Relaxed structures: CdMn2SnO6

In CdMn2SnO6, every Sn atom was replaced by Ti or Zr. Each began in the structure of CdMn2SnO6, and the atoms and the lattice relaxed within its symmetry.

CdMn2SnO6 (R3), spin-polarized, relaxed in HSE06:
{"group": "R3", "cell": {"a": 5.236, "c": 14.539}, "sites": [["Cd", "3a", 0, 0, 0.9975], ["Mn", "3a", 0, 0, 0.2099], ["Mn", "3a", 0, 0, 0.7278], ["O", "9b", 0.0006, 0.6042, 0.9456], ["O", "9b", 0.0378, 0.3708, 0.7949], ["Sn", "3a", 0, 0, 0.52]]}

CdMn2TiO6 (R3), spin-polarized, relaxed in PBEsol:
{"group": "R3", "cell": {"a": 5.112, "c": 14.123}, "sites": [["Cd", "3a", 0, 0, 0.0041], ["Mn", "3a", 0, 0, 0.2781], ["Mn", "3a", 0, 0, 0.7886], ["O", "9b", 0.0131, 0.6013, 0.0512], ["O", "9b", 0.0211, 0.3514, 0.5384], ["Ti", "3a", 0, 0, 0.4837]]}

CdMn2TiO6 (R3), spin-polarized, relaxed in r2SCAN:
{"group": "R3", "cell": {"a": 5.13, "c": 14.306}, "sites": [["Cd", "3a", 0, 0, 0.9972], ["Mn", "3a", 0, 0, 0.2111], ["Mn", "3a", 0, 0, 0.7236], ["O", "9b", 0.0096, 0.3147, 0.1286], ["O", "9b", 0.0749, 0.7308, 0.2804], ["Ti", "3a", 0, 0, 0.5178]]}

CdMn2ZrO6 (R3), spin-polarized, relaxed in PBEsol:
{"group": "R3", "cell": {"a": 5.256, "c": 13.977}, "sites": [["Cd", "3a", 0, 0, 0.0069], ["Mn", "3a", 0, 0, 0.2795], ["Mn", "3a", 0, 0, 0.7864], ["O", "9b", 0.011, 0.5997, 0.0477], ["O", "9b", 0.0181, 0.3773, 0.5387], ["Zr", "3a", 0, 0, 0.4913]]}

CdMn2ZrO6 (R3), spin-polarized, relaxed in r2SCAN:
{"group": "R3", "cell": {"a": 5.278, "c": 14.172}, "sites": [["Cd", "3a", 0, 0, 0.0053], ["Mn", "3a", 0, 0, 0.278], ["Mn", "3a", 0, 0, 0.7869], ["O", "9b", 0.0067, 0.5996, 0.0496], ["O", "9b", 0.0195, 0.3079, 0.8716], ["Zr", "3a", 0, 0, 0.4893]]}

CdMn2TiO6 (R3), held on the lattice of CdMn2SnO6, spin-polarized, relaxed in HSE06:
{"group": "R3", "cell": {"a": 5.236, "c": 14.539}, "sites": [["Cd", "3a", 0, 0, 0.0035], ["Mn", "3a", 0, 0, 0.271], ["Mn", "3a", 0, 0, 0.7902], ["O", "9b", 0.0086, 0.607, 0.0566], ["O", "9b", 0.0394, 0.3521, 0.5366], ["Ti", "3a", 0, 0, 0.4791]]}

CdMn2TiO6 (R3), held on the lattice of CdMn2SnO6, spin-polarized, relaxed in PBEsol:
{"group": "R3", "cell": {"a": 5.242, "c": 14.123}, "sites": [["Cd", "3a", 0, 0, 0.0054], ["Mn", "3a", 0, 0, 0.2771], ["Mn", "3a", 0, 0, 0.7882], ["O", "9b", 0.0147, 0.6043, 0.0519], ["O", "9b", 0.024, 0.3503, 0.5376], ["Ti", "3a", 0, 0, 0.4838]]}

CdMn2TiO6 (R3), held on the lattice of CdMn2SnO6, spin-polarized, relaxed in r2SCAN:
{"group": "R3", "cell": {"a": 5.248, "c": 14.335}, "sites": [["Cd", "3a", 0, 0, 0.9961], ["Mn", "3a", 0, 0, 0.2113], ["Mn", "3a", 0, 0, 0.7249], ["O", "9b", 0.0132, 0.3154, 0.1292], ["O", "9b", 0.0735, 0.7283, 0.2796], ["Ti", "3a", 0, 0, 0.5179]]}
